Pd4AuCuSn2 (Pmmm)

The starting structure is that of Pd2CuSn (P4/mmm), with half of the Cu replaced by Au in one ordered arrangement.

How was it computed?
The DFT code relaxed the cell in r2SCAN, with the DFT code's soft PAW datasets, plane waves to 500 eV, Gaussian smearing of 0.1 eV. A copy was also relaxed with the hybrid HSE06, PBEsol and the machine-learned potential PET-OMat-S.

Computing times, on virtual CPUs of a shared Intel Xeon server
Method | k-points | One run
r2SCAN | 9×9×5 | 2.3 min on 2 CPUs
PBEsol | 9×9×5 | 1.8 min on 1 CPU
r2SCAN+SOC | 9×9×5 | 98 s on 16 CPUs
HSE06 | 7×7×4 | 2.3 min on 12 CPUs
PET-OMat-S | n/a | under 1 s on 1 CPU
One run is the wall time to compute the 8-atom cell from scratch, at fixed geometry with those k-points, plus any analysis of its bands, orbitals and charges, which differs between methods.

HSE06 tends to make a metal's bands too wide and its moments too large, so a GGA is often nearer to measurement. The density of states is a broadened average over interpolated bands, and can be 20% or more from the value at the Fermi level itself.

Where are the atoms?
The crystal is orthorhombic (Pmmm). Its primitive cell in extended XYZ format, in Å:
8
Lattice="4.0021 0 0 0 3.9463 0 0 0 8.1955" pbc="T T T"
Cu 2.001 0 4.098
Pd 2.001 1.973 2.132
Pd 2.001 1.973 6.064
Pd 0 1.973 0
Pd 2.001 0 0
Sn 0 0 1.935
Sn 0 0 6.26
Au 0 1.973 4.098

What is known of its stability?
At 0 K, r2SCAN finds no imaginary vibration at the zone centre.

What does the calculation predict?
Property | r2SCAN | HSE06 | PBEsol | PET-OMat-S
Formation energy (eV/atom) | −0.332 | −0.483 | −0.376 | −0.366
Volume per atom (Å³) | 16.18 | 16.21 | 15.83 | 16.62
Bulk modulus (GPa) | n/a | n/a | 162 | 129
Density of states at E_F (states/eV per atom) | 0.55 | 0.43 | 0.58 | n/a
Shear modulus (GPa) | n/a | n/a | 36 | 36
Debye temperature from elasticity (K) | n/a | n/a | 232 | 233
Highest phonon at Γ (cm⁻¹) | 193 | n/a | 201 | 184

It has no band gap in r2SCAN. It has none in HSE06 either.